Relaxed structures: BiSbSe2Te

In BiSbSe2Te, every Bi atom was replaced by Sc, Ga or In. Each began in the structure of BiSbSe2Te, and the atoms and the lattice relaxed within its symmetry.

GaSbSe2Te (R3m), relaxed in PBE+D3(BJ) (VASP):
{"group": "R3m", "cell": {"a": 3.971, "c": 27.868}, "sites": [["Ga", "3a", 0, 0, 0.594], ["Sb", "3a", 0, 0, 0.4024], ["Se", "3a", 0, 0, 0.2177], ["Se", "3a", 0, 0, 0.792], ["Te", "3a", 0, 0, 0.9939]]}
